Relaxed structures: Cd5ZnSe6

One point defect at a time was put into Cd5ZnSe6: Se vacancy (site 1 of 6); Se interstitial. The perfect cell has 36 atoms. Its lattice was held, and the atoms relaxed.

A neutral Se vacancy (site 1 of 6) in Cd5ZnSe6 (P3m1), 36-atom cell, relaxed in r2SCAN (VASP):
{"group": "P31m", "cell": {"a": 7.41, "c": 21.105}, "sites": [["Cd", "1a", 0, 0, 0.2004], ["Cd", "1a", 0, 0, 0.5058], ["Cd", "2b", "1/3", "2/3", 0.1634], ["Cd", "2b", "1/3", "2/3", 0.4928], ["Cd", "3c", 0, 0.2875, 0.322], ["Cd", "3c", 0, 0.327, 0.0009], ["Cd", "3c", 0, 0.3404, 0.6725], ["Se", "1a", 0, 0, 0.6308], ["Se", "1a", 0, 0, 0.9503], ["Se", "2b", "1/3", "2/3", 0.2905], ["Se", "2b", "1/3", "2/3", 0.6219], ["Se", "2b", "1/3", "2/3", 0.9555], ["Se", "3c", 0, 0.3126, 0.1284], ["Se", "3c", 0, 0.3223, 0.45], ["Se", "3c", 0, 0.336, 0.8004], ["Zn", "1a", 0, 0, 0.8331], ["Zn", "2b", "1/3", "2/3", 0.8372]]}

A neutral Se vacancy (site 1 of 6) in Cd5ZnSe6 (P3m1), 36-atom cell, relaxed in PBEsol (VASP):
{"group": "P31m", "cell": {"a": 7.354, "c": 20.95}, "sites": [["Cd", "1a", 0, 0, 0.2014], ["Cd", "1a", 0, 0, 0.5059], ["Cd", "2b", "1/3", "2/3", 0.1639], ["Cd", "2b", "1/3", "2/3", 0.4921], ["Cd", "3c", 0, 0.2847, 0.3213], ["Cd", "3c", 0, 0.3265, 0.0015], ["Cd", "3c", 0, 0.341, 0.6722], ["Se", "1a", 0, 0, 0.6309], ["Se", "1a", 0, 0, 0.9503], ["Se", "2b", "1/3", "2/3", 0.2909], ["Se", "2b", "1/3", "2/3", 0.6213], ["Se", "2b", "1/3", "2/3", 0.9561], ["Se", "3c", 0, 0.3116, 0.1291], ["Se", "3c", 0, 0.3215, 0.4495], ["Se", "3c", 0, 0.3362, 0.8002], ["Zn", "1a", 0, 0, 0.8325], ["Zn", "2b", "1/3", "2/3", 0.8373]]}

A neutral Se interstitial in Cd5ZnSe6 (P3m1), 36-atom cell, relaxed in r2SCAN (VASP):
37
Lattice="-6.4171 3.7049 0 0 -7.4098 0 0 0 21.1052" pbc="T T T"
Se -4.31 -2.413 2.468
Se -2.18 -6.096 2.601
Se -0.057 -2.404 2.601
Cd -4.322 0.028 3.445
Cd -0.009 -7.322 3.466
Cd -2.214 -3.62 3.513
Se -6.379 -3.669 6.104
Se -2.15 -3.675 6.145
Se -4.266 -0.016 6.083
Cd -2.135 1.233 6.984
Cd -6.385 1.257 6.977
Cd -4.273 -2.442 7.122
Se -6.323 1.216 9.615
Se -2.11 1.171 9.623
Se -4.23 -2.49 9.755
Cd -2.026 -3.763 10.485
Cd -6.41 3.658 10.592
Cd -4.234 0.002 10.67
Se -1.868 -3.84 13.119
Se -6.355 3.618 13.224
Se -4.178 -0.035 13.309
Cd -4.064 -2.607 13.815
Cd -2.015 -6.227 14.25
Cd -6.321 1.192 14.301
Se -4.067 -3.467 16.366
Se -5.538 -1.633 16.716
Se -0.249 -2.183 16.934
Se -2.474 1.252 16.889
Zn -2.055 -3.677 17.658
Zn -0.459 0.188 17.745
Zn -4.594 0.395 17.724
Se -0.126 -7.316 20.137
Se -2.218 -3.61 20.075
Se -4.379 0.163 20.137
Cd -4.375 -2.346 20.911
Cd -2.233 -6.046 21.081
Cd -0.121 -2.373 21.08

A neutral Se interstitial in Cd5ZnSe6 (P3m1), 36-atom cell, relaxed in PBEsol (VASP):
37
Lattice="-6.369 3.6771 0 0 -7.3543 0 0 0 20.9499" pbc="T T T"
Se -4.28 -2.394 2.455
Se -2.162 -6.051 2.581
Se -0.055 -2.381 2.579
Cd -0.01 -7.267 3.449
Cd -4.291 0.031 3.42
Cd -2.194 -3.592 3.484
Se -4.236 -0.012 6.039
Se -6.334 -3.639 6.067
Se -2.133 -3.644 6.099
Cd -2.123 -6.125 6.939
Cd -6.338 1.249 6.934
Cd -4.239 -2.42 7.068
Se -6.272 1.206 9.553
Se -2.099 1.165 9.559
Se -4.199 -2.469 9.681
Cd -2.014 -3.729 10.41
Cd -6.361 3.635 10.513
Cd -4.201 -0.004 10.606
Se -1.857 -3.816 13.027
Se -6.308 3.579 13.128
Se -4.146 -0.062 13.226
Cd -4.039 -2.62 13.752
Cd -2.001 -6.187 14.134
Cd -6.269 1.169 14.192
Se -4.092 -3.492 16.287
Se -5.529 -1.571 16.524
Se -0.258 -2.159 16.797
Se -2.464 1.265 16.75
Zn -2.036 -3.658 17.515
Zn -0.422 0.218 17.595
Zn -4.568 0.394 17.591
Se -2.188 -3.583 19.929
Se -0.108 -7.257 19.977
Se -4.332 0.159 19.989
Cd -4.327 -2.33 20.765
Cd -2.199 -6 20.924
Cd -0.106 -2.352 20.92
